Relaxed structures from a DFT study of Na on B's site in BAs (F-43m)

They can include metastable forms and reference structures, such as a clean host or a free molecule. Learned potentials proposed many of the starting structures, and made any amorphous part.

A periodic cell (As27B26Na, charge -2), relaxed in r2SCAN:
54
Lattice="-7.1767 0 7.1767 0 7.1767 7.1767 -7.1767 7.1767 0" pbc="T T T"
B -2.412 0.058 2.432
B -4.769 2.404 2.369
B -7.112 4.767 2.426
As -3.567 3.607 3.56
As -5.944 6.02 3.552
As -8.333 8.405 3.553
B -7.169 2.398 4.789
B -2.37 2.404 4.768
B -9.553 4.799 4.799
B -4.769 4.806 4.766
B -11.966 7.177 4.8
B -7.154 7.196 4.766
As -3.559 6.012 5.938
As -8.341 10.792 5.94
As -5.963 3.59 5.961
As -8.353 5.999 5.967
As -10.763 8.388 5.962
As -5.957 8.396 5.96
B -2.416 4.758 7.111
B -4.789 2.39 7.169
B -7.151 4.8 7.161
B -9.553 7.199 7.162
B -4.758 7.19 7.163
B -7.162 9.592 7.164
Na -7.616 13.978 7.604
As -8.344 3.591 8.343
As -10.76 6.005 8.347
As -3.55 8.395 8.339
As -10.793 10.737 8.316
As -5.955 10.8 8.338
As -5.96 5.995 8.357
As -13.112 8.413 8.377
As -8.358 8.391 8.358
As -8.922 12.598 8.927
B -9.544 4.805 9.537
B -4.769 4.801 9.564
B -11.924 7.237 9.561
B -7.157 7.195 9.558
B -14.291 9.603 9.56
B -9.549 9.584 9.563
As -10.737 8.382 10.74
As -13.149 10.794 10.742
As -8.354 5.997 10.75
As -5.962 8.389 10.758
As -8.319 10.746 10.799
As -10.79 13.209 10.807
B -9.555 7.24 11.923
B -11.937 9.594 11.94
B -14.292 11.976 11.931
As -8.377 8.418 13.085
As -13.137 13.162 13.118
As -10.749 10.783 13.155
B -9.543 9.591 14.288
B -11.941 11.985 14.292

A periodic cell (As27B26Na), relaxed in r2SCAN:
54
Lattice="-7.1767 0 7.1767 0 7.1767 7.1767 -7.1767 7.1767 0" pbc="T T T"
Na -7.187 7.193 0.808
As -3.587 3.589 3.53
As -5.999 6 3.517
As -8.352 8.355 3.518
B -2.378 2.381 4.713
B -4.797 4.798 4.712
B -7.175 7.177 4.746
As -5.99 3.613 5.919
As -8.369 5.983 5.946
As -3.614 5.995 5.917
As -10.737 8.36 5.917
As -5.982 8.372 5.946
As -8.363 10.742 5.92
B -4.749 2.424 7.021
B -2.427 4.754 7.023
B -4.792 7.173 7.15
B -7.169 4.793 7.15
B -9.56 7.181 7.15
B -7.182 9.562 7.15
As -8.37 3.59 8.324
As -10.762 5.981 8.325
As -5.985 5.987 8.35
As -8.367 8.368 8.349
As -3.589 8.374 8.325
As -5.981 10.764 8.324
As -10.765 10.765 8.424
As -12.739 8.79 8.611
As -8.785 12.742 8.609
B -9.557 4.794 9.535
B -4.794 9.56 9.535
B -7.152 2.459 9.562
B -4.812 4.814 9.586
B -11.897 7.194 9.563
B -7.176 7.177 9.557
B -2.454 7.159 9.564
B -9.54 9.541 9.585
B -7.197 11.896 9.561
As -8.368 5.984 10.753
As -10.717 8.357 10.811
As -5.983 8.371 10.753
As -8.353 10.718 10.809
As -13.176 10.815 10.812
As -10.812 13.175 10.812
B -7.163 4.823 11.974
B -9.532 7.189 11.969
B -4.822 7.164 11.972
B -7.19 9.533 11.971
B -11.951 9.58 11.955
B -9.577 11.951 11.955
As -8.335 8.338 13.18
As -10.765 10.766 13.167
As -13.199 13.198 13.188
B -9.556 9.557 14.289
B -11.973 11.975 14.289

A periodic cell (As27B26Na, atomic moments summing to 1.3 μB), relaxed in r2SCAN:
54
Lattice="-7.1767 0 7.1767 0 7.1767 7.1767 -7.1767 7.1767 0" pbc="T T T"
B -4.771 2.408 2.413
B -2.418 0.035 2.452
B -7.146 4.76 2.451
As -3.567 3.611 3.6
As -5.966 5.997 3.594
As -8.358 8.389 3.595
B -7.16 2.451 4.78
B -9.559 4.796 4.8
B -4.769 4.807 4.796
B -11.907 7.2 4.78
B -7.166 7.188 4.794
B -9.547 9.587 4.797
As -5.965 3.614 5.982
As -8.361 5.994 5.985
As -3.607 6.013 5.994
As -10.741 8.391 5.983
As -5.97 8.384 5.986
As -8.34 10.746 5.995
Na -0.946 6.233 6.267
B -4.818 2.361 7.167
B -9.585 2.455 7.194
B -11.901 4.77 7.195
B -7.165 4.803 7.187
B -9.552 7.189 7.188
B -4.78 7.203 7.203
B -7.151 9.573 7.203
B -9.615 11.913 7.24
As -13.238 8.296 8.277
As -8.361 3.61 8.381
As -10.745 5.992 8.381
As -5.973 5.998 8.381
As -8.357 8.381 8.381
As -3.571 8.395 8.382
As -10.81 10.721 8.389
As -5.961 10.783 8.382
As -8.483 13.048 8.63
B -11.997 7.188 9.526
B -14.341 9.537 9.528
B -9.547 4.808 9.585
B -7.153 7.201 9.583
B -9.565 9.57 9.575
B -11.961 11.965 9.576
As -10.798 8.384 10.729
As -13.149 10.733 10.729
As -8.347 6.006 10.756
As -5.966 8.391 10.788
As -8.369 10.764 10.781
As -10.77 13.161 10.783
B -9.593 7.275 11.935
B -14.251 11.938 11.938
B -11.955 9.577 11.964
As -8.418 8.589 13.13
As -12.947 13.11 13.128
As -10.758 10.774 13.164

A periodic cell (As27B26Na, charge +2), relaxed in r2SCAN:
54
Lattice="-7.1767 0 7.1767 0 7.1767 7.1767 -7.1767 7.1767 0" pbc="T T T"
Na -0.707 0.716 0.732
B -7.107 4.726 2.389
B -4.726 7.1 2.388
As -3.559 3.559 3.553
As -5.959 5.958 3.588
As -8.337 8.337 3.58
B -9.544 9.543 4.747
B -4.753 4.75 4.759
B -7.15 7.152 4.77
As -10.731 8.344 5.947
As -8.347 10.728 5.947
As -5.964 3.573 5.958
As -8.355 5.967 5.962
As -3.576 5.962 5.959
As -5.966 8.357 5.962
B -4.727 2.384 7.105
B -2.384 4.727 7.105
B -7.152 4.773 7.146
B -4.772 7.153 7.146
B -9.547 7.161 7.158
B -7.16 9.548 7.158
As -8.338 3.577 8.326
As -10.732 5.952 8.339
As -5.968 5.969 8.345
As -3.576 8.341 8.325
As -8.351 8.351 8.343
As -5.953 10.733 8.341
As -10.754 10.754 8.398
As -12.815 8.551 8.585
As -8.543 12.821 8.572
B -9.544 4.746 9.533
B -7.161 7.161 9.539
B -9.537 9.54 9.543
B -4.747 9.545 9.533
B -4.788 4.788 9.563
B -14.297 9.589 9.582
B -9.584 14.302 9.577
As -8.35 5.947 10.715
As -5.949 8.352 10.715
As -10.742 8.389 10.764
As -8.383 10.748 10.762
As -13.142 10.808 10.805
As -10.809 13.14 10.805
B -9.564 7.102 11.89
B -7.114 9.564 11.886
B -7.173 4.82 11.981
B -4.823 7.179 11.983
B -11.955 9.574 11.957
B -9.572 11.957 11.957
As -8.521 8.521 12.835
As -10.806 10.808 13.156
As -13.254 13.246 13.215
B -9.584 9.585 14.271
B -12.011 12.012 14.329

A periodic cell (As27B26Na, charge -1, atomic moments summing to 0.6 μB), relaxed in r2SCAN:
54
Lattice="-7.1767 0 7.1767 0 7.1767 7.1767 -7.1767 7.1767 0" pbc="T T T"
Na -7.378 7.009 0.669
As -3.577 3.599 3.545
As -5.973 6.007 3.535
As -8.346 8.379 3.535
B -2.371 2.396 4.74
B -4.78 4.804 4.739
B -9.568 4.784 4.785
B -7.165 7.187 4.756
As -5.97 3.602 5.94
As -3.58 6.008 5.923
As -10.75 8.382 5.939
As -8.345 10.773 5.925
As -8.362 5.989 5.954
As -5.97 8.383 5.956
B -4.734 2.443 7.1
B -2.406 4.77 7.053
B -7.16 4.795 7.153
B -9.557 7.192 7.153
B -4.776 7.178 7.156
B -7.176 9.576 7.157
As -8.36 3.591 8.331
As -10.76 5.991 8.333
As -3.578 8.383 8.336
As -10.752 10.777 8.349
As -5.971 10.776 8.334
As -5.975 5.989 8.354
As -8.364 8.377 8.355
As -12.916 8.611 8.475
As -8.867 12.66 8.778
B -9.551 4.8 9.534
B -4.786 9.568 9.547
B -7.141 2.442 9.557
B -4.787 4.803 9.567
B -11.911 7.208 9.56
B -7.167 7.185 9.559
B -2.446 7.196 9.595
B -9.548 9.566 9.567
B -7.158 11.909 9.591
As -8.362 5.99 10.751
As -10.733 8.369 10.765
As -5.976 8.377 10.764
As -8.336 10.721 10.81
As -13.161 10.797 10.765
As -10.812 13.192 10.813
B -7.134 4.808 11.943
B -9.546 7.218 11.94
B -11.949 9.582 11.942
B -7.183 9.548 11.981
B -11.985 14.346 11.984
As -8.365 8.37 13.143
As -10.762 10.771 13.154
As -13.17 13.171 13.154
B -9.559 9.574 14.291
B -11.958 11.973 14.292

A periodic cell (As27B26Na, charge +1, atomic moments summing to 0.6 μB), relaxed in r2SCAN:
54
Lattice="-7.1767 0 7.1767 0 7.1767 7.1767 -7.1767 7.1767 0" pbc="T T T"
Na -0.703 0.708 0.829
As -3.563 3.563 3.543
As -5.964 5.964 3.559
As -8.34 8.34 3.578
B -4.762 4.76 4.744
B -9.546 9.546 4.742
B -7.149 7.15 4.763
As -5.965 3.577 5.938
As -3.578 5.965 5.937
As -10.733 8.344 5.939
As -8.346 10.732 5.939
As -8.354 5.963 5.954
As -5.962 8.355 5.954
B -4.727 2.398 7.084
B -2.399 4.727 7.084
B -7.149 4.771 7.142
B -4.769 7.151 7.142
B -9.547 7.16 7.152
B -7.16 9.547 7.152
As -8.341 3.576 8.322
As -10.741 5.953 8.329
As -5.966 5.968 8.34
As -3.573 8.345 8.322
As -8.35 8.351 8.34
As -5.954 10.741 8.331
As -10.753 10.754 8.406
As -12.807 8.584 8.566
As -8.579 12.808 8.56
B -9.544 4.753 9.526
B -7.159 7.16 9.539
B -4.753 9.545 9.526
B -4.792 4.792 9.57
B -11.889 7.126 9.569
B -9.534 9.534 9.552
B -14.288 9.608 9.587
B -7.131 11.888 9.569
B -9.606 14.293 9.588
As -8.35 5.949 10.719
As -5.951 8.353 10.719
As -10.734 8.368 10.772
As -8.366 10.736 10.771
As -13.147 10.816 10.817
As -10.817 13.145 10.819
B -9.566 7.128 11.884
B -7.135 9.567 11.885
B -7.163 4.831 11.992
B -4.834 7.168 11.993
B -11.946 9.57 11.953
B -9.568 11.947 11.954
As -8.439 8.441 12.91
As -10.792 10.793 13.159
As -13.286 13.279 13.259
B -9.563 9.565 14.254
B -12.008 12.008 14.305

A periodic cell (As27B26Na, charge +1, atomic moments summing to 0.6 μB), relaxed in r2SCAN:
54
Lattice="-7.1767 0 7.1767 0 7.1767 7.1767 -7.1767 7.1767 0" pbc="T T T"
B -4.737 2.412 2.408
B -7.108 4.761 2.445
B -9.564 7.22 2.442
As -3.534 3.614 3.596
As -5.931 5.994 3.602
As -8.333 8.392 3.603
B -7.124 2.461 4.763
B -9.531 4.794 4.793
B -4.729 4.807 4.791
B -11.871 7.211 4.761
B -7.134 7.19 4.786
B -9.518 9.596 4.793
As -5.934 3.624 5.974
As -8.332 5.997 5.976
As -3.568 6.017 5.992
As -10.704 8.39 5.974
As -5.936 8.383 5.979
As -8.307 10.753 5.991
Na -0.867 6.274 6.309
B -4.792 2.356 7.132
B -9.557 2.457 7.191
B -11.868 4.766 7.193
B -7.139 4.807 7.178
B -9.521 7.188 7.179
B -4.746 7.204 7.192
B -7.118 9.574 7.19
B -9.569 11.931 7.213
As -13.19 8.315 8.296
As -8.334 3.617 8.376
As -10.71 5.989 8.375
As -5.943 5.999 8.369
As -8.324 8.38 8.371
As -3.546 8.396 8.376
As -10.774 10.728 8.396
As -5.932 10.778 8.378
As -8.464 13.037 8.667
B -11.97 7.17 9.513
B -14.328 9.532 9.515
B -9.514 4.81 9.583
B -7.12 7.202 9.57
B -9.534 9.564 9.561
B -11.939 11.966 9.562
As -10.763 8.384 10.729
As -13.119 10.728 10.723
As -8.309 6.008 10.753
As -5.938 8.394 10.778
As -8.349 10.762 10.778
As -10.746 13.149 10.78
B -9.552 7.259 11.925
B -14.232 11.939 11.923
B -11.923 9.577 11.95
As -8.392 8.614 13.116
As -12.885 13.088 13.097
As -10.727 10.773 13.162

A periodic cell (As27B26Na), relaxed in r2SCAN:
54
Lattice="-7.1767 0 7.1767 0 7.1767 7.1767 -7.1767 7.1767 0" pbc="T T T"
Na -7.303 7.241 0.78
As -3.579 3.558 3.51
As -5.999 5.969 3.49
As -8.346 8.319 3.491
B -2.371 2.345 4.688
B -4.793 4.767 4.688
B -7.169 7.147 4.723
As -5.982 3.583 5.899
As -8.362 5.953 5.925
As -3.607 5.961 5.891
As -10.734 8.332 5.9
As -5.976 8.34 5.927
As -8.358 10.711 5.894
B -4.738 2.4 7.009
B -2.415 4.728 6.994
B -7.166 4.76 7.127
B -4.785 7.138 7.127
B -9.552 7.152 7.129
B -7.18 9.53 7.126
As -8.362 3.559 8.304
As -10.754 5.951 8.304
As -5.982 5.954 8.326
As -8.363 8.338 8.331
As -3.585 8.339 8.302
As -5.976 10.725 8.303
As -10.752 10.748 8.397
As -12.751 8.722 8.556
As -8.771 12.701 8.584
B -7.135 2.424 9.535
B -9.551 4.762 9.512
B -7.171 7.145 9.534
B -2.457 7.116 9.541
B -11.895 7.161 9.538
B -4.786 9.525 9.516
B -7.19 11.861 9.534
B -4.806 4.785 9.563
B -9.537 9.515 9.561
As -8.365 5.953 10.73
As -5.981 8.339 10.733
As -10.722 8.332 10.777
As -8.347 10.691 10.784
As -13.166 10.785 10.784
As -10.815 13.144 10.798
B -9.542 7.162 11.928
B -7.184 9.512 11.94
B -11.949 9.551 11.934
B -9.571 11.922 11.935
B -14.332 11.973 11.954
B -12.002 14.311 11.962
As -8.363 8.334 13.116
As -10.767 10.745 13.143
As -13.205 13.173 13.192
B -9.558 9.535 14.264
B -11.97 11.944 14.276

A periodic cell (As27B26Na), relaxed in r2SCAN:
54
Lattice="-7.1767 0 7.1767 0 7.1767 7.1767 -7.1767 7.1767 0" pbc="T T T"
Na -7.42 7.419 0.835
As -5.964 5.981 3.542
As -3.552 3.574 3.557
As -8.318 8.339 3.552
B -4.763 4.781 4.742
B -9.521 9.544 4.74
B -7.155 2.368 4.789
B -9.55 4.765 4.803
B -11.984 7.155 4.841
B -7.141 7.159 4.773
As -5.954 3.595 5.949
As -3.579 5.979 5.945
As -10.709 8.351 5.947
As -8.331 10.732 5.948
As -8.341 5.969 5.973
As -5.954 8.36 5.973
B -4.712 2.413 7.062
B -2.394 4.739 7.054
B -7.136 4.78 7.172
B -9.53 7.169 7.177
B -4.761 7.158 7.173
B -7.153 9.549 7.178
As -8.331 3.573 8.346
As -3.555 8.353 8.348
As -10.727 5.963 8.354
As -5.956 5.975 8.377
As -8.341 8.357 8.377
As -5.947 10.747 8.353
As -10.732 10.759 8.445
As -12.726 8.718 8.603
As -8.718 12.727 8.62
B -9.52 4.773 9.557
B -11.871 7.168 9.583
B -7.148 7.166 9.581
B -9.515 9.532 9.608
B -4.755 9.544 9.559
B -14.278 9.622 9.588
B -7.156 11.885 9.582
B -11.959 11.977 9.611
B -9.604 14.304 9.595
As -8.34 5.97 10.775
As -10.704 8.343 10.818
As -5.951 8.359 10.774
As -8.324 10.719 10.821
As -13.143 10.809 10.842
As -10.795 13.163 10.845
B -9.526 7.176 11.963
B -11.925 9.567 11.978
B -14.309 12.003 12.014
As -8.353 8.375 13.111
As -10.748 10.765 13.185
As -13.205 13.22 13.274
B -9.532 9.552 14.301
B -11.95 11.969 14.321

A periodic cell (As27B26Na, charge -1, atomic moments summing to 0.6 μB), relaxed in r2SCAN:
54
Lattice="-7.1767 0 7.1767 0 7.1767 7.1767 -7.1767 7.1767 0" pbc="T T T"
Na -0.922 0.941 0.961
As -3.563 3.592 3.549
As -5.959 5.988 3.552
As -8.349 8.373 3.598
B -2.373 2.398 4.763
B -9.562 4.794 4.772
B -4.765 4.79 4.76
B -7.149 7.175 4.771
As -5.963 3.585 5.946
As -3.56 5.993 5.941
As -8.349 10.775 5.945
As -8.356 5.988 5.958
As -10.748 8.378 5.953
As -5.964 8.383 5.959
B -4.727 2.425 7.139
B -7.146 4.798 7.147
B -2.396 4.755 7.132
B -4.767 7.177 7.147
B -9.55 7.188 7.161
B -7.164 9.579 7.16
As -8.348 3.617 8.327
As -10.752 5.985 8.341
As -5.961 5.991 8.347
As -3.59 8.38 8.333
As -5.957 10.78 8.336
As -8.357 8.383 8.353
As -12.935 8.468 8.44
As -10.751 10.778 8.36
As -8.452 12.951 8.45
B -9.542 4.794 9.534
B -7.16 7.185 9.548
B -4.769 9.574 9.536
B -4.776 4.802 9.564
B -11.895 7.184 9.578
B -14.26 9.631 9.598
B -9.551 9.577 9.557
B -7.155 11.922 9.575
B -9.608 14.291 9.605
As -8.355 5.986 10.741
As -5.96 8.382 10.739
As -10.745 8.377 10.756
As -13.145 10.825 10.795
As -8.35 10.77 10.756
As -10.803 13.17 10.8
B -9.567 7.203 11.893
B -11.946 9.588 11.947
B -7.171 9.595 11.894
B -4.812 7.175 11.986
B -14.317 12.015 11.982
As -8.364 8.394 12.975
As -10.786 10.812 13.141
As -13.265 13.291 13.251
B -9.575 9.603 14.217
B -11.987 12.017 14.293

A periodic cell (As27B26Na, charge -1, atomic moments summing to 0.7 μB), relaxed in r2SCAN:
54
Lattice="-7.1767 0 7.1767 0 7.1767 7.1767 -7.1767 7.1767 0" pbc="T T T"
B -4.737 2.364 2.371
B -7.131 4.725 2.424
B -9.551 7.144 2.426
As -3.532 3.567 3.566
As -5.928 5.947 3.57
As -8.326 8.344 3.57
B -7.146 2.412 4.744
B -11.865 7.132 4.743
B -4.732 4.761 4.772
B -7.128 7.145 4.771
B -9.514 9.541 4.771
As -5.933 3.562 5.948
As -10.713 8.342 5.949
As -8.326 5.948 5.959
As -3.574 5.97 5.969
As -5.93 8.345 5.96
As -8.307 10.701 5.966
Na -0.956 6.146 6.19
B -9.535 2.402 7.134
B -11.875 4.74 7.134
B -11.964 9.488 7.142
B -7.126 4.756 7.16
B -9.519 7.148 7.16
B -4.741 7.162 7.177
B -7.116 9.534 7.174
B -9.572 11.877 7.229
As -8.327 3.557 8.346
As -10.718 5.947 8.346
As -13.196 8.258 8.287
As -5.928 10.756 8.348
As -5.933 5.954 8.354
As -8.323 8.343 8.354
As -3.519 8.351 8.351
As -10.768 10.685 8.362
As -8.372 13.081 8.555
B -9.512 4.763 9.545
B -11.95 7.149 9.516
B -14.301 9.504 9.519
B -7.117 7.16 9.552
B -9.529 9.532 9.552
B -11.921 11.924 9.553
As -8.315 5.962 10.717
As -10.756 8.343 10.709
As -13.111 10.697 10.711
As -8.323 10.728 10.748
As -10.726 13.13 10.75
As -5.927 8.35 10.761
B -9.561 7.244 11.902
B -11.912 9.541 11.94
B -14.206 11.895 11.905
B -9.525 11.928 11.944
As -8.33 8.499 13.118
As -10.717 10.736 13.145
As -12.959 13.124 13.119

A periodic cell (As27B26Na, charge -2), relaxed in r2SCAN:
54
Lattice="-7.1767 0 7.1767 0 7.1767 7.1767 -7.1767 7.1767 0" pbc="T T T"
B -2.403 4.776 2.398
B -7.17 9.58 2.446
B -4.773 7.184 2.45
As -3.605 3.572 3.597
As -5.998 5.972 3.583
As -8.384 8.358 3.583
B -4.808 4.78 4.796
B -7.187 7.169 4.797
B -2.449 7.186 4.786
B -9.575 9.548 4.797
B -4.794 9.562 4.798
B -7.168 11.91 4.789
As -6.003 3.615 5.996
As -8.384 5.97 5.988
As -3.599 5.966 5.984
As -10.743 8.352 5.995
As -5.991 8.365 5.989
As -8.389 10.759 5.984
Na -6.156 1.022 6.188
B -7.199 4.778 7.204
B -9.575 7.157 7.203
B -4.796 7.165 7.19
B -7.192 9.56 7.189
B -2.438 9.568 7.166
B -4.788 11.918 7.166
B -9.554 11.98 7.208
B -11.915 9.62 7.289
As -8.302 13.236 8.271
As -8.385 3.554 8.381
As -10.799 5.971 8.381
As -5.993 5.971 8.384
As -8.384 8.361 8.386
As -3.593 8.36 8.381
As -10.731 10.802 8.384
As -5.998 10.763 8.38
As -13.124 8.403 8.532
B -7.223 11.989 9.546
B -9.547 14.31 9.549
B -7.198 7.156 9.585
B -9.578 9.566 9.589
B -4.804 9.552 9.572
B -11.968 11.952 9.589
As -5.998 8.356 10.746
As -8.381 10.788 10.742
As -10.743 13.147 10.741
As -8.391 5.964 10.793
As -10.772 8.351 10.779
As -13.183 10.76 10.779
B -7.301 9.599 11.94
B -11.931 14.228 11.938
B -9.582 11.947 11.974
As -8.516 8.357 13.159
As -10.778 10.755 13.177
As -13.168 13.017 13.158

A periodic cell (As27B26Na, charge -2), relaxed in r2SCAN:
54
Lattice="-7.1767 0 7.1767 0 7.1767 7.1767 -7.1767 7.1767 0" pbc="T T T"
Na -0.974 0.999 0.996
As -5.961 5.989 3.54
As -3.564 3.593 3.55
As -8.343 8.369 3.597
B -9.561 4.793 4.771
B -4.768 4.795 4.763
B -7.145 7.172 4.774
B -9.544 9.572 4.764
As -5.957 3.578 5.953
As -8.356 5.987 5.958
As -3.55 5.982 5.952
As -10.75 8.384 5.953
As -5.961 8.381 5.96
As -8.357 10.777 5.954
B -7.144 4.798 7.148
B -4.768 7.171 7.149
B -9.551 7.19 7.161
B -11.893 9.604 7.176
B -7.163 9.577 7.161
B -9.578 11.915 7.179
As -8.345 3.624 8.333
As -10.756 5.99 8.344
As -3.596 8.375 8.337
As -10.752 10.775 8.346
As -5.964 10.786 8.34
As -5.96 5.987 8.353
As -12.98 8.401 8.358
As -8.36 8.384 8.358
As -8.381 13.004 8.361
B -9.545 4.797 9.533
B -4.771 9.576 9.534
B -11.902 7.204 9.575
B -7.159 7.185 9.554
B -14.238 9.618 9.593
B -9.557 9.581 9.564
B -7.178 11.929 9.572
B -11.946 11.971 9.569
B -9.593 14.267 9.597
As -8.358 5.983 10.744
As -5.957 8.385 10.742
As -10.748 8.371 10.754
As -13.148 10.818 10.788
As -8.345 10.772 10.752
As -10.792 13.174 10.789
B -9.565 7.206 11.904
B -11.945 9.589 11.948
B -7.178 9.591 11.905
B -14.316 12.008 11.986
B -11.979 14.345 11.984
As -8.351 8.376 12.992
As -10.789 10.817 13.14
As -13.269 13.301 13.239
B -9.581 9.611 14.217
B -11.994 12.024 14.296

A periodic cell (As27B26Na), relaxed in r2SCAN:
54
Lattice="-7.1767 0 7.1767 0 7.1767 7.1767 -7.1767 7.1767 0" pbc="T T T"
Na -0.748 0.777 0.902
As -3.566 3.595 3.542
As -5.971 5.997 3.538
As -8.347 8.373 3.582
B -2.373 2.401 4.746
B -4.772 4.799 4.738
B -9.567 4.793 4.775
B -7.152 7.178 4.763
As -5.972 3.606 5.929
As -3.578 6.001 5.929
As -10.741 8.376 5.941
As -8.35 10.769 5.942
As -8.358 5.991 5.957
As -5.967 8.382 5.958
B -4.741 2.428 7.079
B -7.149 4.8 7.145
B -2.4 4.769 7.08
B -4.771 7.178 7.147
B -9.55 7.191 7.156
B -7.165 9.578 7.158
As -8.344 3.606 8.325
As -10.747 5.982 8.332
As -5.968 5.995 8.35
As -3.577 8.376 8.326
As -5.955 10.775 8.333
As -8.358 8.383 8.351
As -10.756 10.783 8.392
As -12.838 8.602 8.524
As -8.573 12.864 8.524
B -9.541 4.791 9.53
B -7.163 7.189 9.549
B -4.764 9.57 9.532
B -4.789 4.817 9.575
B -11.895 7.176 9.561
B -14.275 9.649 9.595
B -9.546 9.569 9.559
B -7.155 11.918 9.562
B -9.62 14.308 9.597
As -8.356 5.987 10.74
As -5.962 8.384 10.739
As -10.742 8.379 10.77
As -13.15 10.842 10.821
As -8.355 10.765 10.77
As -10.817 13.176 10.822
B -9.569 7.194 11.89
B -7.171 9.594 11.893
B -7.15 4.858 11.996
B -4.832 7.182 11.997
B -11.945 9.592 11.953
As -8.386 8.413 12.975
As -10.776 10.802 13.156
As -13.272 13.295 13.288
B -9.555 9.584 14.236
B -11.984 12.013 14.291

A periodic cell (As64B63Na, charge -2), relaxed in r2SCAN:
128
Lattice="-9.5689 0 9.5689 0 9.5689 9.5689 -9.5689 9.5689 0" pbc="T T T"
Na -0.977 0.966 0.98
As -3.583 3.588 3.581
As -5.981 5.985 3.58
As -8.374 8.375 3.567
As -10.753 10.757 3.619
B -4.782 4.786 4.78
B -7.181 7.182 4.778
B -9.558 9.556 4.792
B -11.957 11.959 4.787
As -5.979 3.589 5.977
As -8.373 5.981 5.975
As -3.583 5.985 5.979
As -10.765 8.369 5.98
As -5.979 8.375 5.976
As -13.158 10.764 5.979
As -8.368 10.767 5.98
As -10.761 13.163 5.981
B -7.179 4.784 7.178
B -9.568 7.175 7.174
B -4.781 7.181 7.179
B -11.96 9.566 7.176
B -7.176 9.567 7.174
B -14.348 11.957 7.176
B -9.566 11.96 7.176
B -11.954 14.353 7.179
As -8.369 3.574 8.367
As -10.764 5.983 8.366
As -5.978 5.981 8.371
As -13.162 8.376 8.371
As -8.372 8.373 8.369
As -3.571 8.374 8.371
As -15.549 10.766 8.365
As -10.765 10.767 8.37
As -5.982 10.766 8.367
As -13.155 13.159 8.371
As -8.374 13.164 8.372
As -10.76 15.557 8.369
B -9.556 4.791 9.555
B -11.96 7.178 9.564
B -7.176 7.175 9.566
B -14.354 9.571 9.567
B -9.569 9.568 9.567
B -4.793 9.556 9.557
B -16.683 11.996 9.581
B -11.96 11.96 9.569
B -7.178 11.96 9.564
B -14.353 14.35 9.576
B -9.572 14.355 9.569
B -11.999 16.684 9.582
As -10.754 3.619 10.752
As -13.16 5.984 10.758
As -8.368 5.984 10.762
As -15.555 8.374 10.756
As -10.766 8.374 10.763
As -5.983 8.369 10.763
As -17.767 10.811 10.797
As -13.158 10.767 10.763
As -8.373 10.767 10.763
As -3.62 10.758 10.752
As -15.53 13.177 10.757
As -10.765 13.159 10.764
As -5.983 13.164 10.758
As -13.18 15.528 10.756
As -8.373 15.558 10.756
As -10.82 17.761 10.813
B -11.957 4.79 11.955
B -14.352 7.182 11.95
B -9.566 7.178 11.959
B -16.692 9.586 11.989
B -11.96 9.57 11.959
B -7.178 9.566 11.958
B -19.032 12.005 12.004
B -14.351 11.961 11.963
B -9.57 11.96 11.959
B -4.789 11.96 11.955
B -11.963 14.35 11.963
B -16.737 14.359 11.963
B -7.181 14.355 11.951
B -14.363 16.734 11.963
B -9.585 16.687 11.995
B -12.012 19.037 12.011
As -10.761 5.984 13.158
As -13.157 8.376 13.154
As -8.374 8.377 13.16
As -15.531 10.758 13.173
As -10.764 10.767 13.157
As -5.981 10.764 13.157
As -17.928 13.195 13.192
As -13.158 13.158 13.157
As -8.373 13.161 13.153
As -10.756 15.529 13.176
As -15.558 15.557 13.166
As -13.198 17.928 13.197
B -11.953 7.181 14.35
B -7.177 11.957 14.347
B -7.183 7.181 14.366
B -14.352 9.577 14.351
B -9.569 9.571 14.355
B -16.735 11.962 14.359
B -11.963 11.961 14.352
B -9.578 14.35 14.352
B -19.126 14.373 14.374
B -14.356 14.353 14.354
B -11.964 16.733 14.36
B -14.375 19.128 14.374
As -13.174 10.758 15.53
As -8.366 10.766 15.549
As -10.758 13.176 15.53
As -10.76 8.373 15.553
As -15.556 13.168 15.555
As -17.96 15.576 15.572
As -13.167 15.556 15.555
As -15.574 17.96 15.572
B -11.989 9.586 16.691
B -14.36 11.962 16.735
B -9.583 11.993 16.685
B -16.751 14.367 16.75
B -11.964 14.359 16.736
B -14.367 16.749 16.75
B -19.108 16.778 16.777
B -16.772 19.113 16.772
As -10.797 10.807 17.769
As -13.193 13.194 17.926
As -15.574 15.576 17.958
As -18.032 18.044 18.028
B -12.004 12.004 19.03
B -14.375 14.374 19.123
B -16.78 16.78 19.104
